Relaxed structures: GeSe

In GeSe, every Se atom was replaced by S or Te. Each began in the structure of GeSe, and the atoms and the lattice relaxed within its symmetry.

GeS (Pnma), held on the lattice of GeSe, relaxed in LDA (CP2K):
{"group": "Pnma", "cell": {"a": 10.716, "b": 3.829, "c": 4.244}, "sites": [["Ge", "4c", 0.1286, 0.25, 0.1228], ["S", "4c", 0.1523, 0.75, 0.4918]]}
